Relaxed structures: MgCdF4

In MgCdF4, a fraction x of the Cd atoms was replaced by Pb. Every composition used one cell of 12 atoms with 2 of these sites, and the atoms and the lattice relaxed.

MgCdF4 (P4/mmm), relaxed in LDA (SIESTA):
{"group": "P4/mmm", "cell": {"a": 3.592, "c": 5.193}, "sites": [["Cd", "1d", 0.5, 0.5, 0.5], ["F", "4i", 0, 0.5, 0.2311], ["Mg", "1a", 0, 0, 0]]}

Mg2CdPbF8 (I4/mmm), unstable to distortion according to a learned potential, relaxed in LDA (SIESTA):
{"group": "I4/mmm", "cell": {"a": 5.189, "c": 10.778}, "sites": [["Cd", "2b", 0, 0, 0.5], ["F", "16m", 0.2403, 0.2403, 0.3609], ["Mg", "4d", 0, 0.5, 0.25], ["Pb", "2a", 0, 0, 0]]}

MgPbF4 (P4/mmm), relaxed in PBEsol (Quantum ESPRESSO):
{"group": "P4/mmm", "cell": {"a": 3.752, "c": 5.703}, "sites": [["F", "4i", 0, 0.5, 0.2133], ["Mg", "1a", 0, 0, 0], ["Pb", "1d", 0.5, 0.5, 0.5]]}

MgPbF4 (P4/mmm), relaxed in LDA (SIESTA):
{"group": "P4/mmm", "cell": {"a": 3.703, "c": 5.662}, "sites": [["F", "4i", 0, 0.5, 0.2115], ["Mg", "1a", 0, 0, 0], ["Pb", "1d", 0.5, 0.5, 0.5]]}
